Relaxed structures: LaYAl2O6

In LaYAl2O6, every Y atom was replaced by Sc, Ti, Lu or Bi. Each began in the structure of LaYAl2O6, and the atoms and the lattice relaxed within its symmetry.

LaTiAl2O6 (R32), held on the lattice of LaYAl2O6, spin-polarized, relaxed in PBE:
{"group": "R32", "cell": {"a": 5.364, "c": 13.006}, "sites": [["Al", "6c", 0, 0, 0.2468], ["La", "3b", 0, 0, 0.5], ["O", "9d", 0, 0.3854, 0], ["O", "9e", 0, 0.5616, 0.5], ["Ti", "3a", 0, 0, 0]]}
